Relaxed structures: TaNbN2

In TaNbN2, one Ta atom in 8 was replaced by Ti, Mo or Hf. All runs used one cell of 32 atoms, in which the atoms and the lattice relaxed.

Ti substituting for Ta in TaNbN2 (Cmc21), 1 in 8, relaxed in r2SCAN:
32
Lattice="-5.738 0 -5.0968 5.738 0 -5.0968 0 -5.8825 5.0969" pbc="T T T"
Ta 0 -2.205 -7.638
N -1.442 -0.732 -6.798
N 1.44 -0.738 -6.793
Ta 0 -3.68 -5.096
Ta -2.869 -0.727 -5.087
Nb 0 -0.732 -5.102
Ta 2.869 -0.736 -5.106
N 1.44 -5.148 -4.25
N -1.442 -5.147 -4.247
N -4.31 -2.203 -4.245
N -1.428 -2.203 -4.245
N 1.428 -2.209 -4.245
N 4.31 -2.209 -4.245
Nb 0.024 -5.148 -2.552
Ta -2.869 -5.147 -2.548
Ti 2.869 -5.147 -2.549
Nb -2.869 -2.199 -2.549
Ta 0 -2.205 -2.541
Nb 2.869 -2.217 -2.548
N -4.314 -3.68 -1.701
N -1.424 -3.68 -1.701
N 1.422 -3.673 -1.695
N 4.316 -3.673 -1.695
N -1.44 -0.738 -1.696
N 1.442 -0.732 -1.701
Nb -2.869 -3.682 0.004
Ta 0 -3.68 0.001
Nb 2.869 -3.676 -0.013
Nb 0 -0.732 -0.005
N -1.44 -5.148 0.846
N 1.442 -5.147 0.85
Nb -0.024 -5.148 2.544

Ti substituting for Ta in TaNbN2 (Cmc21), 1 in 8, relaxed in PBEsol:
32
Lattice="-5.7037 -0.0001 -5.0703 5.7037 -0.0001 -5.0703 0 -5.8493 5.0702" pbc="T T T"
Ta 0 -2.192 -7.598
N -1.431 -0.729 -6.762
N 1.432 -0.732 -6.759
Ta 0 -3.659 -5.07
Ta -2.852 -0.723 -5.059
Nb 0 -0.728 -5.076
Ta 2.852 -0.73 -5.08
N -1.432 -5.118 -4.224
N 1.432 -5.118 -4.225
N -4.283 -2.191 -4.223
N -1.421 -2.191 -4.223
N 1.421 -2.196 -4.223
N 4.283 -2.196 -4.223
Ta -2.852 -5.117 -2.534
Nb 0.024 -5.12 -2.54
Ti 2.852 -5.117 -2.534
Nb -2.852 -2.186 -2.537
Ta 0 -2.192 -2.528
Nb 2.852 -2.205 -2.536
N -4.287 -3.659 -1.691
N -1.417 -3.659 -1.691
N 1.417 -3.655 -1.688
N 4.287 -3.655 -1.688
N -1.432 -0.732 -1.689
N 1.431 -0.729 -1.691
Nb -2.852 -3.661 0.004
Ta 0 -3.659 0.001
Nb 2.852 -3.656 -0.014
Nb 0 -0.728 -0.005
N -1.432 -5.118 0.845
N 1.432 -5.118 0.846
Nb -0.024 -5.12 2.531

Mo substituting for Ta in TaNbN2 (Cmc21), 1 in 8, relaxed in r2SCAN:
32
Lattice="-5.7487 0 -5.0913 5.7487 0 -5.0913 0 -5.8845 5.0913" pbc="T T T"
Ta 0 -2.207 -7.637
N -1.449 -0.736 -6.791
N 1.455 -0.741 -6.784
Ta 0.001 -3.678 -5.087
Ta -2.874 -0.726 -5.087
Nb -0.001 -0.735 -5.092
Ta 2.874 -0.739 -5.099
N 1.456 -5.15 -4.25
N -1.445 -5.148 -4.244
N -4.314 -2.208 -4.241
N -1.435 -2.208 -4.241
N 1.434 -2.205 -4.242
N 4.314 -2.205 -4.242
Mo 2.874 -5.151 -2.543
Ta -2.874 -5.149 -2.545
Nb 0.01 -5.149 -2.548
Nb -2.874 -2.197 -2.541
Ta 0 -2.207 -2.546
Nb 2.874 -2.219 -2.541
N -4.318 -3.677 -1.699
N -1.431 -3.677 -1.699
N 1.435 -3.673 -1.692
N 4.314 -3.673 -1.692
N -1.455 -0.741 -1.693
N 1.449 -0.736 -1.7
Nb -2.874 -3.685 0.002
Ta -0.001 -3.678 0.004
Nb 2.874 -3.675 -0.011
Nb 0.001 -0.735 0
N -1.456 -5.15 0.841
N 1.445 -5.148 0.848
Nb -0.01 -5.149 2.543

Mo substituting for Ta in TaNbN2 (Cmc21), 1 in 8, relaxed in PBEsol:
32
Lattice="-5.7147 0.0001 -5.065 5.7147 0.0001 -5.065 0 -5.8539 5.0651" pbc="T T T"
Ta 0 -2.194 -7.598
N -1.439 -0.732 -6.755
N 1.446 -0.733 -6.752
Ta 0.001 -3.659 -5.06
Ta -2.857 -0.725 -5.059
Nb -0.001 -0.73 -5.066
Ta 2.857 -0.733 -5.072
N -1.434 -5.121 -4.22
N 1.447 -5.122 -4.224
N -4.287 -2.198 -4.22
N -1.427 -2.198 -4.22
N 1.427 -2.192 -4.221
N 4.288 -2.192 -4.221
Ta -2.857 -5.121 -2.531
Nb 0.009 -5.123 -2.534
Mo 2.857 -5.123 -2.53
Nb -2.857 -2.186 -2.529
Ta 0 -2.194 -2.533
Nb 2.857 -2.208 -2.529
N -4.291 -3.658 -1.69
N -1.424 -3.658 -1.69
N 1.43 -3.657 -1.686
N 4.285 -3.657 -1.686
N -1.446 -0.733 -1.687
N 1.439 -0.732 -1.69
Nb -2.857 -3.664 0.003
Ta -0.001 -3.659 0.005
Nb 2.857 -3.657 -0.011
Nb 0.001 -0.73 -0.001
N -1.447 -5.123 0.841
N 1.434 -5.121 0.845
Nb -0.009 -5.123 2.531

Hf substituting for Ta in TaNbN2 (Cmc21), 1 in 8, relaxed in r2SCAN:
32
Lattice="-5.7625 -0.0001 -5.1171 5.7625 -0.0001 -5.1171 0 -5.9028 5.117" pbc="T T T"
Ta 0.001 -2.213 -7.667
N 1.424 -0.757 -6.811
N -1.448 -0.736 -6.824
Ta 0 -3.691 -5.118
Ta -2.881 -0.744 -5.124
Nb 0.001 -0.737 -5.123
Ta 2.881 -0.745 -5.106
N -1.451 -5.166 -4.264
N 1.424 -5.165 -4.287
N -4.331 -2.211 -4.262
N -1.431 -2.211 -4.262
N 1.431 -2.216 -4.262
N 4.331 -2.216 -4.262
Ta -2.881 -5.164 -2.557
Nb -0.003 -5.166 -2.563
Hf 2.881 -5.162 -2.558
Nb -2.881 -2.225 -2.564
Nb 2.881 -2.204 -2.563
Ta -0.001 -2.213 -2.55
N -4.332 -3.691 -1.706
N -1.43 -3.691 -1.706
N 1.405 -3.671 -1.693
N 4.357 -3.671 -1.693
N -1.424 -0.757 -1.694
N 1.448 -0.736 -1.706
Nb -2.881 -3.683 -0.013
Ta 0 -3.691 0
Nb 2.881 -3.682 0.007
Nb -0.001 -0.737 -0.006
N -1.424 -5.165 0.83
N 1.451 -5.166 0.853
Nb 0.003 -5.166 2.554

Hf substituting for Ta in TaNbN2 (Cmc21), 1 in 8, relaxed in PBEsol:
32
Lattice="-5.729 -0.0003 -5.0903 5.729 -0.0003 -5.0903 0 -5.8703 5.09" pbc="T T T"
Ta 0.001 -2.201 -7.627
N 1.415 -0.755 -6.774
N -1.438 -0.732 -6.788
Ta 0 -3.671 -5.091
Ta -2.864 -0.739 -5.096
Nb 0.001 -0.733 -5.096
Ta 2.864 -0.741 -5.08
N 1.415 -5.137 -4.266
N -1.441 -5.137 -4.242
N -4.305 -2.198 -4.239
N -1.424 -2.198 -4.239
N 1.425 -2.204 -4.239
N 4.304 -2.204 -4.239
Nb -0.001 -5.138 -2.55
Nb -2.864 -2.213 -2.551
Ta -2.864 -5.136 -2.543
Hf 2.864 -5.134 -2.545
Ta -0.001 -2.2 -2.537
Nb 2.864 -2.193 -2.55
N -4.306 -3.672 -1.698
N -1.423 -3.672 -1.698
N 1.4 -3.649 -1.683
N 4.329 -3.649 -1.683
N -1.415 -0.755 -1.684
N 1.438 -0.732 -1.697
Nb -2.864 -3.664 -0.012
Ta 0 -3.671 0
Nb 2.864 -3.662 0.004
Nb -0.001 -0.733 -0.006
N -1.415 -5.137 0.824
N 1.441 -5.137 0.848
Nb 0.001 -5.138 2.54
